Trigonal Zr2Sn3S10 from first principles

Zr2Sn3S10 was modelled from Hf2Sn3S10 (P-3m1; itself made from SnS2 by substitution) by replacing Hf by Zr.

How was it computed?
The geometry is from r2SCAN+D3(BJ) (our DFT code, 500 eV cutoff) under symmetry constraints. Values from the hybrid HSE06+D3(BJ) (our DFT code) follow a separate relaxation.

Computing times, on virtual CPUs of a shared Intel Xeon server
Method | k-points | One run
r2SCAN+D3(BJ) (our DFT code) | 7×7×1 | 80 s on 1 CPU
r2SCAN+D3(BJ) (VASP) | 7×7×1 | not given
r2SCAN+rVV10 (VASP) | 7×7×1 | not given
HISS (our DFT code) | 4×4×1 | 2.3 min on 1 CPU
HSE06+D3(BJ) (our DFT code) | 4×4×1 | 2.4 min on 1 CPU
One run is the wall time to compute the 15-atom cell from scratch, at fixed geometry with those k-points, plus any analysis of its bands, orbitals and charges, which differs between methods. Semilocal runs correct the energies, forces and stresses of HSE06+D3(BJ) (our DFT code) for a coarse k-mesh, and a single run's time leaves them out.

The formation energy's elemental references include the S8 molecule. HSE06+D3(BJ) (our DFT code): In tests on layered crystals, this functional made a layer's own lattice about 1% too small, and put the layers about 3% too close. The HSE06+D3(BJ) k-mesh is coarse, which can put its gap about 0.05 eV off.

Where are the atoms?
The crystal is trigonal (P-3m1). Its primitive cell in extended XYZ format, in Å:
15
Lattice="1.8323 0 3.1736 1.8323 0 -3.1736 0 29.4875 0" pbc="T T T"
S 1.832 25.047 -1.058
S 1.832 28.028 1.058
S 1.832 1.46 -1.058
S 1.832 4.44 1.058
S 1.832 7.328 -1.058
S 1.832 10.312 1.058
S 1.832 13.232 -1.058
S 1.832 16.256 1.058
S 1.832 19.176 -1.058
S 1.832 22.159 1.058
Sn 0 0 0
Sn 0 11.772 0
Sn 0 17.716 0
Zr 0 23.603 0
Zr 0 5.884 0

What does the calculation predict?
Band gap (eV): r2SCAN+D3(BJ) gives 1.30, HSE06+D3(BJ) gives 1.56
Formation energy (eV/atom): r2SCAN+D3(BJ) gives −1.113, HSE06+D3(BJ) gives −1.121
Volume per atom (Å³): r2SCAN+D3(BJ) gives 22.86, HSE06+D3(BJ) gives 21.57
Bulk modulus (GPa): HSE06+D3(BJ) gives 44

In r2SCAN+D3(BJ) the gap is indirect; the valence edge is mainly S p; the conduction edge is mainly Zr d and S p. Local-orbital LDA in the program SIESTA disagrees on the band gap, giving 0.43 eV. The hybrid HISS in our DFT code disagrees on the band gap, giving 2.17 eV.

What is known of its stability?
At 0 K, r2SCAN+D3(BJ) finds no imaginary vibration at the zone centre.